Relaxed structures: Mo4S3Te5

Sheets with different numbers of (001) layers were taken from layered Mo4S3Te5, stacked as in the bulk. Indices refer to the conventional cell of the ordered crystal (Pm). Each sheet stands free in vacuum, and its atoms and in-plane lattice relaxed.

A sheet of Mo4S3Te5 (Pm), 1 layer, relaxed in PBE+D3(BJ) (VASP):
12
Lattice="3.3308 0 0 0 6.0567 0 0 0 23.4148" pbc="T T F"
S 0 2.15 6.46
S 1.665 5.181 7.041
Mo 1.665 1.52 8.061
Mo 0 3.788 8.248
Te 0 0.045 9.727
Te 1.665 3.099 10.269
Te 1.665 0.242 12.8
S 0 3.254 13.755
Mo 0 0.963 14.799
Mo 1.665 4.632 14.933
Te 1.665 2.352 16.532
Te 0 5.361 16.923

A sheet of Mo4S3Te5 (Pm), 2 layers, relaxed in PBE+D3(BJ) (VASP):
24
Lattice="3.3328 0 0 0 6.066 0 0 0 36.2134" pbc="T T F"
S 0 2.201 6.438
S 1.666 5.23 7.023
Mo 1.666 1.567 8.037
Mo 0 3.836 8.229
Te 0 0.09 9.696
Te 1.666 3.139 10.249
Te 1.666 0.176 12.754
S 0 3.191 13.738
Mo 0 0.887 14.753
Mo 1.666 4.583 14.893
Te 1.666 2.286 16.45
Te 0 5.297 16.892
S 0 1.769 19.295
S 1.666 4.801 19.863
Mo 1.666 1.096 20.877
Mo 0 3.402 21.046
Te 0 5.706 22.553
Te 1.666 2.694 23.061
Te 1.666 5.907 25.652
S 0 2.85 26.6
Mo 0 0.553 27.651
Mo 1.666 4.229 27.78
Te 1.666 1.947 29.379
Te 0 4.956 29.771
